Relaxed structures: InAlO3

In InAlO3, every Al atom was replaced by Sc or Ga. Each began in the structure of InAlO3, and the atoms and the lattice relaxed within its symmetry.

InScO3 (P63/mmc), held on the lattice of InAlO3, relaxed in PBEsol (VASP):
{"group": "P6_3/mmc", "cell": {"a": 3.256, "c": 11.907}, "sites": [["In", "2a", 0, 0, 0], ["O", "2b", 0, 0, 0.25], ["O", "4f", "1/3", "2/3", 0.5822], ["Sc", "2d", "1/3", "2/3", 0.75]]}
